Relaxed structures: In5Ga3Se8

In In5Ga3Se8, one In atom in 15 (site 5 of 5) was replaced by Al, Si or Zn. All runs used one cell of 48 atoms, in which the atoms and the lattice relaxed.

In5Ga3Se8 (P3m1), relaxed in r2SCAN+D3(BJ):
{"group": "P3m1", "cell": {"a": 3.917, "c": 33.242}, "sites": [["Ga", "1a", 0, 0, 0.798], ["Ga", "1c", "2/3", "1/3", 0.0333], ["Ga", "1c", "2/3", "1/3", 0.96], ["In", "1a", 0, 0, 0.2021], ["In", "1a", 0, 0, 0.2857], ["In", "1a", 0, 0, 0.7193], ["In", "1c", "2/3", "1/3", 0.4608], ["In", "1c", "2/3", "1/3", 0.5444], ["Se", "1b", "1/3", "2/3", 0.0657], ["Se", "1b", "1/3", "2/3", 0.4209], ["Se", "1b", "1/3", "2/3", 0.5841], ["Se", "1b", "1/3", "2/3", 0.9275], ["Se", "1c", "2/3", "1/3", 0.1623], ["Se", "1c", "2/3", "1/3", 0.3255], ["Se", "1c", "2/3", "1/3", 0.6797], ["Se", "1c", "2/3", "1/3", 0.8307]]}

In5Ga3Se8 (P3m1), relaxed in rVV10:
{"group": "P3m1", "cell": {"a": 4.016, "c": 32.889}, "sites": [["Ga", "1a", 0, 0, 0.2009], ["Ga", "1c", "2/3", "1/3", 0.0413], ["Ga", "1c", "2/3", "1/3", 0.9656], ["In", "1a", 0, 0, 0.282], ["In", "1a", 0, 0, 0.7129], ["In", "1a", 0, 0, 0.799], ["In", "1c", "2/3", "1/3", 0.4544], ["In", "1c", "2/3", "1/3", 0.5404], ["Se", "1b", "1/3", "2/3", 0.0747], ["Se", "1b", "1/3", "2/3", 0.4137], ["Se", "1b", "1/3", "2/3", 0.5812], ["Se", "1b", "1/3", "2/3", 0.9322], ["Se", "1c", "2/3", "1/3", 0.1672], ["Se", "1c", "2/3", "1/3", 0.3225], ["Se", "1c", "2/3", "1/3", 0.6723], ["Se", "1c", "2/3", "1/3", 0.8397]]}

Al substituting for In (site 5 of 5) in In5Ga3Se8 (P3m1), 1 in 15, relaxed in r2SCAN+D3(BJ):
{"group": "P31m", "cell": {"a": 6.763, "c": 33.218}, "sites": [["Al", "1a", 0, 0, 0.4505], ["Ga", "1a", 0, 0, 0.04], ["Ga", "1a", 0, 0, 0.9667], ["Ga", "2b", "1/3", "2/3", 0.04], ["Ga", "2b", "1/3", "2/3", 0.9667], ["Ga", "3c", 0, 0.3338, 0.2029], ["In", "1a", 0, 0, 0.5318], ["In", "2b", "1/3", "2/3", 0.4576], ["In", "2b", "1/3", "2/3", 0.5411], ["In", "3c", 0, 0.3339, 0.7134], ["In", "3c", 0, 0.334, 0.7971], ["In", "3c", 0, 0.3342, 0.2816], ["Se", "1a", 0, 0, 0.1702], ["Se", "1a", 0, 0, 0.3212], ["Se", "1a", 0, 0, 0.6738], ["Se", "1a", 0, 0, 0.837], ["Se", "2b", "1/3", "2/3", 0.1699], ["Se", "2b", "1/3", "2/3", 0.3217], ["Se", "2b", "1/3", "2/3", 0.6733], ["Se", "2b", "1/3", "2/3", 0.8373], ["Se", "3c", 0, 0.6667, 0.0727], ["Se", "3c", 0, 0.6667, 0.9341], ["Se", "3c", 0, 0.6791, 0.5778], ["Se", "3c", 0, 0.6801, 0.4182]]}

Al substituting for In (site 5 of 5) in In5Ga3Se8 (P3m1), 1 in 15, relaxed in rVV10:
{"group": "P31m", "cell": {"a": 6.929, "c": 32.895}, "sites": [["Al", "1a", 0, 0, 0.4489], ["Ga", "1a", 0, 0, 0.0413], ["Ga", "1a", 0, 0, 0.9657], ["Ga", "2b", "1/3", "2/3", 0.0413], ["Ga", "2b", "1/3", "2/3", 0.9657], ["Ga", "3c", 0, 0.334, 0.2018], ["In", "1a", 0, 0, 0.532], ["In", "2b", "1/3", "2/3", 0.4566], ["In", "2b", "1/3", "2/3", 0.5424], ["In", "3c", 0, 0.3338, 0.7122], ["In", "3c", 0, 0.3338, 0.7982], ["In", "3c", 0, 0.3347, 0.2828], ["Se", "1a", 0, 0, 0.1682], ["Se", "1a", 0, 0, 0.323], ["Se", "1a", 0, 0, 0.6716], ["Se", "1a", 0, 0, 0.839], ["Se", "2b", "1/3", "2/3", 0.1678], ["Se", "2b", "1/3", "2/3", 0.3239], ["Se", "2b", "1/3", "2/3", 0.6712], ["Se", "2b", "1/3", "2/3", 0.8393], ["Se", "3c", 0, 0.6667, 0.9321], ["Se", "3c", 0, 0.6667, 0.075], ["Se", "3c", 0, 0.6802, 0.5797], ["Se", "3c", 0, 0.6816, 0.4162]]}

Si substituting for In (site 5 of 5) in In5Ga3Se8 (P3m1), 1 in 15, spin-polarized, relaxed in r2SCAN+D3(BJ):
{"group": "P31m", "cell": {"a": 6.763, "c": 33.109}, "sites": [["Ga", "1a", 0, 0, 0.0404], ["Ga", "1a", 0, 0, 0.9668], ["Ga", "2b", "1/3", "2/3", 0.0404], ["Ga", "2b", "1/3", "2/3", 0.9668], ["Ga", "3c", 0, 0.3348, 0.2033], ["In", "1a", 0, 0, 0.5315], ["In", "2b", "1/3", "2/3", 0.4574], ["In", "2b", "1/3", "2/3", 0.5407], ["In", "3c", 0, 0.3342, 0.7969], ["In", "3c", 0, 0.3343, 0.7129], ["In", "3c", 0, 0.3355, 0.2823], ["Se", "1a", 0, 0, 0.171], ["Se", "1a", 0, 0, 0.3217], ["Se", "1a", 0, 0, 0.6731], ["Se", "1a", 0, 0, 0.8367], ["Se", "2b", "1/3", "2/3", 0.1702], ["Se", "2b", "1/3", "2/3", 0.3232], ["Se", "2b", "1/3", "2/3", 0.6724], ["Se", "2b", "1/3", "2/3", 0.8371], ["Se", "3c", 0, 0.6667, 0.9341], ["Se", "3c", 0, 0.6667, 0.0732], ["Se", "3c", 0, 0.6799, 0.5776], ["Se", "3c", 0, 0.6898, 0.4172], ["Si", "1a", 0, 0, 0.4494]]}

Si substituting for In (site 5 of 5) in In5Ga3Se8 (P3m1), 1 in 15, spin-polarized, relaxed in rVV10:
{"group": "P31m", "cell": {"a": 6.925, "c": 32.908}, "sites": [["Ga", "1a", 0, 0, 0.0413], ["Ga", "1a", 0, 0, 0.9657], ["Ga", "2b", "1/3", "2/3", 0.0413], ["Ga", "2b", "1/3", "2/3", 0.9657], ["Ga", "3c", 0, 0.3351, 0.2019], ["In", "1a", 0, 0, 0.5334], ["In", "2b", "1/3", "2/3", 0.4562], ["In", "2b", "1/3", "2/3", 0.5424], ["In", "3c", 0, 0.334, 0.7982], ["In", "3c", 0, 0.3342, 0.7122], ["In", "3c", 0, 0.3362, 0.2829], ["Se", "1a", 0, 0, 0.1687], ["Se", "1a", 0, 0, 0.3227], ["Se", "1a", 0, 0, 0.6715], ["Se", "1a", 0, 0, 0.8389], ["Se", "2b", "1/3", "2/3", 0.1678], ["Se", "2b", "1/3", "2/3", 0.3248], ["Se", "2b", "1/3", "2/3", 0.6709], ["Se", "2b", "1/3", "2/3", 0.8392], ["Se", "3c", 0, 0.6667, 0.9321], ["Se", "3c", 0, 0.6667, 0.075], ["Se", "3c", 0, 0.6773, 0.5804], ["Se", "3c", 0, 0.6896, 0.4148], ["Si", "1a", 0, 0, 0.4483]]}

Zn substituting for In (site 5 of 5) in In5Ga3Se8 (P3m1), 1 in 15, spin-polarized, relaxed in r2SCAN+D3(BJ):
{"group": "P31m", "cell": {"a": 6.793, "c": 32.658}, "sites": [["Ga", "1a", 0, 0, 0.0335], ["Ga", "1a", 0, 0, 0.9588], ["Ga", "2b", "1/3", "2/3", 0.0335], ["Ga", "2b", "1/3", "2/3", 0.9588], ["Ga", "3c", 0, 0.6663, 0.795], ["In", "1a", 0, 0, 0.4689], ["In", "2b", "1/3", "2/3", 0.4606], ["In", "2b", "1/3", "2/3", 0.5454], ["In", "3c", 0, 0.6659, 0.7149], ["In", "3c", 0, 0.6661, 0.2043], ["In", "3c", 0, 0.6662, 0.2895], ["Se", "1a", 0, 0, 0.1641], ["Se", "1a", 0, 0, 0.3294], ["Se", "1a", 0, 0, 0.6752], ["Se", "1a", 0, 0, 0.8282], ["Se", "2b", "1/3", "2/3", 0.1638], ["Se", "2b", "1/3", "2/3", 0.3298], ["Se", "2b", "1/3", "2/3", 0.6748], ["Se", "2b", "1/3", "2/3", 0.8284], ["Se", "3c", 0, 0.322, 0.5821], ["Se", "3c", 0, 0.3236, 0.4228], ["Se", "3c", 0, 0.3333, 0.0663], ["Se", "3c", 0, 0.3333, 0.9259], ["Zn", "1a", 0, 0, 0.5496]]}

Zn substituting for In (site 5 of 5) in In5Ga3Se8 (P3m1), 1 in 15, spin-polarized, relaxed in rVV10:
{"group": "P31m", "cell": {"a": 6.952, "c": 32.526}, "sites": [["Ga", "1a", 0, 0, 0.042], ["Ga", "1a", 0, 0, 0.9654], ["Ga", "2b", "1/3", "2/3", 0.042], ["Ga", "2b", "1/3", "2/3", 0.9654], ["Ga", "3c", 0, 0.3337, 0.2035], ["In", "1a", 0, 0, 0.5316], ["In", "2b", "1/3", "2/3", 0.4541], ["In", "2b", "1/3", "2/3", 0.5409], ["In", "3c", 0, 0.3337, 0.797], ["In", "3c", 0, 0.3337, 0.71], ["In", "3c", 0, 0.3342, 0.2855], ["Se", "1a", 0, 0, 0.1694], ["Se", "1a", 0, 0, 0.3259], ["Se", "1a", 0, 0, 0.6693], ["Se", "1a", 0, 0, 0.8382], ["Se", "2b", "1/3", "2/3", 0.1692], ["Se", "2b", "1/3", "2/3", 0.3264], ["Se", "2b", "1/3", "2/3", 0.669], ["Se", "2b", "1/3", "2/3", 0.8384], ["Se", "3c", 0, 0.6667, 0.9316], ["Se", "3c", 0, 0.6667, 0.0758], ["Se", "3c", 0, 0.6767, 0.5795], ["Se", "3c", 0, 0.6775, 0.4163], ["Zn", "1a", 0, 0, 0.4493]]}
